Relaxed structures: Mg2HfPb

In Mg2HfPb, a fraction x of the Hf atoms was replaced by Zr. Every composition used one cell of 16 atoms with 4 of these sites, and the atoms and the lattice relaxed.

Mg8Hf3ZrPb4 (I4/mmm), relaxed in PBEsol:
{"group": "I4/mmm", "cell": {"a": 8.736, "c": 8.991}, "sites": [["Hf", "2b", 0, 0, 0.5], ["Hf", "4c", 0, 0.5, 0], ["Mg", "16n", 0, 0.2501, 0.2499], ["Pb", "8h", 0.2492, 0.2492, 0.5], ["Zr", "2a", 0, 0, 0]]}

Mg8Hf3ZrPb4 (I4/mmm), relaxed in HISS:
{"group": "I4/mmm", "cell": {"a": 8.762, "c": 9.022}, "sites": [["Hf", "2b", 0, 0, 0.5], ["Hf", "4c", 0, 0.5, 0], ["Mg", "16n", 0, 0.2498, 0.2494], ["Pb", "8h", 0.2489, 0.2489, 0.5], ["Zr", "2a", 0, 0, 0]]}

Mg8Hf3ZrPb4 (I4/mmm), relaxed in HSE06:
{"group": "I4/mmm", "cell": {"a": 8.781, "c": 9.036}, "sites": [["Hf", "2b", 0, 0, 0.5], ["Hf", "4c", 0, 0.5, 0], ["Mg", "16n", 0, 0.2498, 0.2495], ["Pb", "8h", 0.249, 0.249, 0.5], ["Zr", "2a", 0, 0, 0]]}

Mg4HfZrPb2 (P4/mmm), relaxed in r2SCAN:
{"group": "P4/mmm", "cell": {"a": 6.223, "c": 4.516}, "sites": [["Hf", "1c", 0.5, 0.5, 0], ["Mg", "4k", 0.2503, 0.2503, 0.5], ["Pb", "2f", 0, 0.5, 0], ["Zr", "1a", 0, 0, 0]]}

Mg4HfZrPb2 (P4/mmm), relaxed in PBEsol:
{"group": "P4/mmm", "cell": {"a": 6.179, "c": 4.505}, "sites": [["Hf", "1c", 0.5, 0.5, 0], ["Mg", "4k", 0.2502, 0.2502, 0.5], ["Pb", "2f", 0, 0.5, 0], ["Zr", "1a", 0, 0, 0]]}

Mg4HfZrPb2 (P4/mmm), relaxed in HISS:
{"group": "P4/mmm", "cell": {"a": 6.199, "c": 4.517}, "sites": [["Hf", "1c", 0.5, 0.5, 0], ["Mg", "4k", 0.2496, 0.2496, 0.5], ["Pb", "2f", 0, 0.5, 0], ["Zr", "1a", 0, 0, 0]]}

Mg4HfZrPb2 (P4/mmm), relaxed in HSE06:
{"group": "P4/mmm", "cell": {"a": 6.211, "c": 4.525}, "sites": [["Hf", "1c", 0.5, 0.5, 0], ["Mg", "4k", 0.2497, 0.2497, 0.5], ["Pb", "2f", 0, 0.5, 0], ["Zr", "1a", 0, 0, 0]]}

Mg8HfZr3Pb4 (I4/mmm), relaxed in PBEsol:
{"group": "I4/mmm", "cell": {"a": 8.741, "c": 9.022}, "sites": [["Hf", "2a", 0, 0, 0], ["Mg", "16n", 0, 0.2499, 0.25], ["Pb", "8h", 0.2492, 0.2492, 0], ["Zr", "2b", 0, 0, 0.5], ["Zr", "4c", 0, 0.5, 0]]}

Mg8HfZr3Pb4 (I4/mmm), relaxed in HISS:
{"group": "I4/mmm", "cell": {"a": 8.77, "c": 9.048}, "sites": [["Hf", "2a", 0, 0, 0], ["Mg", "16n", 0, 0.2502, 0.2506], ["Pb", "8h", 0.2489, 0.2489, 0], ["Zr", "2b", 0, 0, 0.5], ["Zr", "4c", 0, 0.5, 0]]}

Mg8HfZr3Pb4 (I4/mmm), relaxed in HSE06:
{"group": "I4/mmm", "cell": {"a": 8.785, "c": 9.061}, "sites": [["Hf", "2a", 0, 0, 0], ["Mg", "16n", 0, 0.2502, 0.2505], ["Pb", "8h", 0.2491, 0.2491, 0], ["Zr", "2b", 0, 0, 0.5], ["Zr", "4c", 0, 0.5, 0]]}

Mg2ZrPb (P4/mmm), relaxed in r2SCAN:
{"group": "P4/mmm", "cell": {"a": 4.408, "c": 4.532}, "sites": [["Mg", "2e", 0, 0.5, 0.5], ["Pb", "1c", 0.5, 0.5, 0], ["Zr", "1a", 0, 0, 0]]}

Mg2ZrPb (P4/mmm), relaxed in PBEsol:
{"group": "P4/mmm", "cell": {"a": 4.372, "c": 4.518}, "sites": [["Mg", "2e", 0, 0.5, 0.5], ["Pb", "1c", 0.5, 0.5, 0], ["Zr", "1a", 0, 0, 0]]}

Mg2ZrPb (P4/mmm), relaxed in HISS:
{"group": "P4/mmm", "cell": {"a": 4.387, "c": 4.531}, "sites": [["Mg", "2e", 0, 0.5, 0.5], ["Pb", "1c", 0.5, 0.5, 0], ["Zr", "1a", 0, 0, 0]]}

Mg2ZrPb (P4/mmm), relaxed in HSE06:
{"group": "P4/mmm", "cell": {"a": 4.393, "c": 4.538}, "sites": [["Mg", "2e", 0, 0.5, 0.5], ["Pb", "1c", 0.5, 0.5, 0], ["Zr", "1a", 0, 0, 0]]}
